Relaxed structures: W3Si5C8

In W3Si5C8, one Si atom in 10 (site 5 of 5) was replaced by Al or Ga. All runs used one cell of 32 atoms, in which the atoms and the lattice relaxed.

W3Si5C8 (Cm), relaxed in r2SCAN:
{"group": "Cm", "cell": {"a": 19.808, "b": 3.184, "c": 5.884, "beta": 104.19}, "sites": [["C", "2a", 0.0226, 0.5, 0.896], ["C", "2a", 0.0286, 0, 0.3191], ["C", "2a", 0.1455, 0, 0.8555], ["C", "2a", 0.1536, 0.5, 0.3108], ["C", "2a", 0.2739, 0.5, 0.11], ["C", "2a", 0.2743, 0, 0.6162], ["C", "2a", 0.4008, 0, 0.0721], ["C", "2a", 0.4038, 0.5, 0.51], ["Si", "2a", 0.1204, 0.5, 0.9842], ["Si", "2a", 0.2467, 0, 0.9214], ["Si", "2a", 0.2532, 0.5, 0.4283], ["Si", "2a", 0.3707, 0.5, 0.1814], ["Si", "2a", 0.4958, 0, 0.176], ["W", "2a", 0.0197, 0, 0.6728], ["W", "2a", 0.1301, 0, 0.482], ["W", "2a", 0.4104, 0, 0.7143]]}

W3Si5C8 (Cm), relaxed in PBEsol:
{"group": "Cm", "cell": {"a": 19.595, "b": 3.18, "c": 5.897, "beta": 104.78}, "sites": [["C", "2a", 0.0207, 0.5, 0.8958], ["C", "2a", 0.0301, 0, 0.3242], ["C", "2a", 0.1435, 0, 0.8527], ["C", "2a", 0.1538, 0.5, 0.31], ["C", "2a", 0.2725, 0.5, 0.1074], ["C", "2a", 0.2756, 0, 0.6175], ["C", "2a", 0.4001, 0, 0.0699], ["C", "2a", 0.4032, 0.5, 0.5087], ["Si", "2a", 0.1199, 0.5, 0.9839], ["Si", "2a", 0.2462, 0, 0.9187], ["Si", "2a", 0.2548, 0.5, 0.4283], ["Si", "2a", 0.3707, 0.5, 0.1799], ["Si", "2a", 0.4967, 0, 0.1805], ["W", "2a", 0.0196, 0, 0.6725], ["W", "2a", 0.1337, 0, 0.4863], ["W", "2a", 0.4087, 0, 0.7137]]}

W3Si5C8 (Cm), relaxed in HSE06:
{"group": "Cm", "cell": {"a": 19.664, "b": 3.181, "c": 5.872, "beta": 104.22}, "sites": [["C", "2a", 0.022, 0.5, 0.8942], ["C", "2a", 0.0287, 0, 0.32], ["C", "2a", 0.1451, 0, 0.8542], ["C", "2a", 0.1531, 0.5, 0.3098], ["C", "2a", 0.2736, 0.5, 0.1116], ["C", "2a", 0.2746, 0, 0.6177], ["C", "2a", 0.4005, 0, 0.0711], ["C", "2a", 0.4036, 0.5, 0.5106], ["Si", "2a", 0.1205, 0.5, 0.9832], ["Si", "2a", 0.2468, 0, 0.923], ["Si", "2a", 0.2538, 0.5, 0.4297], ["Si", "2a", 0.371, 0.5, 0.1813], ["Si", "2a", 0.496, 0, 0.1767], ["W", "2a", 0.0202, 0, 0.6729], ["W", "2a", 0.1308, 0, 0.4812], ["W", "2a", 0.41, 0, 0.713]]}

W3Si5C8 (Cm), relaxed in HSE12s:
{"group": "Cm", "cell": {"a": 19.628, "b": 3.176, "c": 5.855, "beta": 104.17}, "sites": [["C", "2a", 0.0221, 0.5, 0.8936], ["C", "2a", 0.0285, 0, 0.3194], ["C", "2a", 0.1452, 0, 0.8546], ["C", "2a", 0.153, 0.5, 0.3099], ["C", "2a", 0.2737, 0.5, 0.1119], ["C", "2a", 0.2743, 0, 0.6175], ["C", "2a", 0.4006, 0, 0.0714], ["C", "2a", 0.4037, 0.5, 0.5111], ["Si", "2a", 0.1206, 0.5, 0.9832], ["Si", "2a", 0.2468, 0, 0.9235], ["Si", "2a", 0.2537, 0.5, 0.4296], ["Si", "2a", 0.371, 0.5, 0.1816], ["Si", "2a", 0.496, 0, 0.1761], ["W", "2a", 0.0203, 0, 0.6729], ["W", "2a", 0.1306, 0, 0.4807], ["W", "2a", 0.41, 0, 0.713]]}

Al substituting for Si (site 5 of 5) in W3Si5C8 (Cm), 1 in 10, relaxed in r2SCAN:
32
Lattice="-0.0001 6.4346 0.0004 1.3534 3.2169 -5.6776 -9.9653 -1.6085 0.086" pbc="T T T"
C -0.779 4.824 -5.294
C -0.739 8.044 -5.25
C -3.297 3.212 -5.017
C -3.29 6.439 -5.018
Si 1.001 8.044 -4.705
Si -1.476 3.228 -4.629
Al 1.047 4.822 -4.62
Si -1.473 6.423 -4.63
C -5.959 3.222 -3.863
C -5.943 6.431 -3.799
C -8.465 1.501 -3.732
C -8.477 4.93 -3.731
Si -4.134 3.216 -3.209
Si -4.131 6.435 -3.208
W -6.717 1.634 -2.903
W -6.731 4.803 -2.908
C -1.264 3.216 -2.751
C -1.268 6.435 -2.751
C -3.933 1.61 -2.152
C -3.909 4.824 -2.144
W -9.192 1.633 -1.761
W -9.199 4.802 -1.758
W -1.447 1.609 -1.601
W -1.457 4.825 -1.612
C -6.834 1.617 -0.765
C -6.838 4.819 -0.767
C -9.318 0.002 -0.593
C -9.349 3.216 -0.502
Si -4.908 1.612 -0.404
Si -4.92 4.823 -0.405
Si -7.521 0.002 -0.047
Si -7.512 3.216 -0.005

Al substituting for Si (site 5 of 5) in W3Si5C8 (Cm), 1 in 10, relaxed in PBEsol:
32
Lattice="0.0003 6.4313 0.0004 1.3827 3.2154 -5.6963 -9.8332 -1.6082 0.1689" pbc="T T T"
C -0.734 4.821 -5.312
C -0.699 8.039 -5.266
C -3.238 3.21 -5.013
C -3.235 6.435 -5.019
Si 1.035 8.04 -4.696
Si -1.411 3.226 -4.634
Al 1.086 4.819 -4.591
Si -1.41 6.42 -4.637
C -5.839 3.221 -3.827
C -5.832 6.428 -3.765
C -8.284 1.492 -3.636
C -8.295 4.934 -3.636
Si -4.024 3.215 -3.18
Si -4.026 6.43 -3.182
W -6.514 1.641 -2.819
C -1.225 3.215 -2.755
W -6.53 4.796 -2.824
C -1.229 6.432 -2.756
C -3.874 1.606 -2.122
C -3.843 4.823 -2.111
W -9.03 1.632 -1.688
W -9.036 4.799 -1.684
W -1.411 1.608 -1.595
W -1.428 4.823 -1.608
C -6.796 1.616 -0.721
C -6.802 4.818 -0.722
C -9.244 0.001 -0.508
Si -4.851 1.609 -0.38
C -9.265 3.214 -0.43
Si -4.867 4.821 -0.382
Si -7.446 0.002 0.022
Si -7.432 3.215 0.063

Al substituting for Si (site 5 of 5) in W3Si5C8 (Cm), 1 in 10, relaxed in HSE06:
32
Lattice="0 6.4362 0.0003 1.3469 3.2179 -5.6707 -9.8801 -1.6091 0.0947" pbc="T T T"
C -0.768 4.825 -5.296
C -0.732 8.046 -5.254
C -3.276 3.213 -5.002
C -3.267 6.441 -5.004
Si 0.998 8.047 -4.697
Si -1.456 3.229 -4.628
Al 1.046 4.823 -4.602
Si -1.451 6.424 -4.63
C -5.917 3.223 -3.856
C -5.895 6.432 -3.782
C -8.381 1.498 -3.72
C -8.393 4.935 -3.72
Si -4.092 3.218 -3.194
Si -4.087 6.436 -3.194
W -6.637 1.639 -2.887
W -6.652 4.801 -2.893
C -1.249 3.217 -2.745
C -1.252 6.437 -2.745
C -3.909 1.61 -2.141
C -3.882 4.826 -2.131
W -9.082 1.633 -1.752
W -9.088 4.804 -1.749
W -1.423 1.609 -1.608
W -1.434 4.826 -1.619
C -6.795 1.619 -0.756
C -6.8 4.818 -0.758
C -9.251 0.002 -0.595
C -9.284 3.217 -0.507
Si -4.87 1.613 -0.392
Si -4.885 4.823 -0.393
Si -7.464 0.002 -0.038
Si -7.455 3.217 0.011

Al substituting for Si (site 5 of 5) in W3Si5C8 (Cm), 1 in 10, relaxed in HSE12s:
32
Lattice="0.0001 6.4252 0.0004 1.3426 3.2123 -5.6557 -9.8572 -1.6065 0.0922" pbc="T T T"
C -0.766 4.817 -5.282
C -0.729 8.032 -5.239
C -3.268 3.207 -4.988
C -3.259 6.43 -4.99
Si 0.997 8.033 -4.685
Si -1.451 3.224 -4.616
Al 1.044 4.815 -4.593
Si -1.447 6.413 -4.617
C -5.907 3.217 -3.847
C -5.884 6.422 -3.776
C -8.364 1.496 -3.715
C -8.375 4.926 -3.714
Si -4.086 3.212 -3.187
Si -4.081 6.425 -3.187
W -6.623 1.635 -2.882
W -6.636 4.794 -2.889
C -1.246 3.211 -2.736
C -1.251 6.426 -2.736
C -3.907 1.607 -2.137
C -3.88 4.817 -2.128
W -9.056 1.63 -1.749
W -9.065 4.795 -1.747
W -1.42 1.607 -1.606
W -1.43 4.818 -1.618
C -6.779 1.616 -0.753
C -6.783 4.811 -0.755
C -9.229 0.001 -0.6
C -9.262 3.211 -0.51
Si -4.86 1.61 -0.389
Si -4.874 4.815 -0.39
Si -7.446 0.002 -0.039
Si -7.437 3.212 0.008

Ga substituting for Si (site 5 of 5) in W3Si5C8 (Cm), 1 in 10, relaxed in r2SCAN:
32
Lattice="-0.0001 6.4302 0.0002 1.355 3.2149 -5.6885 -9.9821 -1.6073 0.0852" pbc="T T T"
C -0.809 4.822 -5.325
C -0.735 8.038 -5.262
C -3.306 3.208 -5.028
C -3.302 6.437 -5.027
Si 1.005 8.038 -4.711
Si -1.488 3.219 -4.643
Ga 1.014 4.82 -4.61
Si -1.486 6.426 -4.643
C -5.963 3.219 -3.867
C -5.956 6.427 -3.811
C -8.467 1.497 -3.733
C -8.477 4.932 -3.732
Si -4.145 3.214 -3.218
Si -4.144 6.43 -3.213
W -6.715 1.632 -2.902
W -6.726 4.801 -2.906
C -1.253 3.218 -2.765
C -1.257 6.427 -2.765
C -3.947 1.609 -2.159
C -3.926 4.821 -2.15
W -9.198 1.625 -1.764
W -9.205 4.806 -1.762
W -1.444 1.608 -1.617
W -1.443 4.822 -1.615
C -6.847 1.616 -0.763
C -6.853 4.816 -0.766
C -9.332 0.001 -0.595
C -9.367 3.214 -0.505
Si -4.923 1.611 -0.405
Si -4.937 4.819 -0.408
Si -7.533 0.002 -0.043
Si -7.53 3.214 -0.005

Ga substituting for Si (site 5 of 5) in W3Si5C8 (Cm), 1 in 10, relaxed in PBEsol:
32
Lattice="-0.0001 6.4223 0.0001 1.3851 3.2111 -5.7079 -9.8427 -1.6054 0.1714" pbc="T T T"
C -0.763 4.817 -5.351
C -0.688 8.028 -5.278
C -3.244 3.204 -5.029
C -3.246 6.429 -5.029
Si -1.419 3.215 -4.654
Si -1.421 6.418 -4.653
Si 1.046 8.028 -4.693
Ga 1.047 4.814 -4.582
C -5.838 3.216 -3.825
C -5.843 6.419 -3.78
C -8.272 1.498 -3.633
C -8.282 4.923 -3.631
Si -4.028 3.211 -3.191
Si -4.034 6.422 -3.188
W -6.494 1.631 -2.807
C -1.212 3.216 -2.774
W -6.507 4.795 -2.81
C -1.215 6.418 -2.773
C -3.881 1.605 -2.129
C -3.856 4.816 -2.117
W -9.026 1.621 -1.687
W -9.03 4.802 -1.683
W -1.412 1.606 -1.619
W -1.41 4.817 -1.611
C -6.81 1.611 -0.715
C -6.819 4.812 -0.715
C -9.263 0.002 -0.506
Si -4.864 1.607 -0.382
C -9.281 3.209 -0.426
Si -4.883 4.815 -0.386
Si -7.459 0.003 0.035
Si -7.451 3.209 0.063

Ga substituting for Si (site 5 of 5) in W3Si5C8 (Cm), 1 in 10, relaxed in HSE12s:
32
Lattice="-0.0002 6.4207 -0.0001 1.3444 3.2103 -5.6674 -9.8792 -1.6048 0.0909" pbc="T T T"
C -0.799 4.814 -5.316
C -0.726 8.027 -5.253
C -3.279 3.203 -5.002
C -3.273 6.428 -5.001
Si 1.001 8.027 -4.693
Si -1.466 3.216 -4.633
Ga 1.01 4.812 -4.577
Si -1.462 6.415 -4.633
C -5.911 3.215 -3.854
C -5.899 6.417 -3.786
C -8.368 1.489 -3.714
C -8.38 4.93 -3.714
Si -4.098 3.21 -3.197
Si -4.096 6.421 -3.195
W -6.622 1.636 -2.881
W -6.638 4.789 -2.886
C -1.239 3.213 -2.752
C -1.241 6.418 -2.751
C -3.921 1.606 -2.145
C -3.896 4.814 -2.134
W -9.073 1.623 -1.755
W -9.077 4.799 -1.751
W -1.419 1.606 -1.622
W -1.421 4.815 -1.622
C -6.794 1.616 -0.751
C -6.802 4.806 -0.754
C -9.247 0.003 -0.603
C -9.284 3.209 -0.514
Si -4.876 1.61 -0.391
Si -4.893 4.811 -0.394
Si -7.463 0.003 -0.037
Si -7.459 3.209 0.009
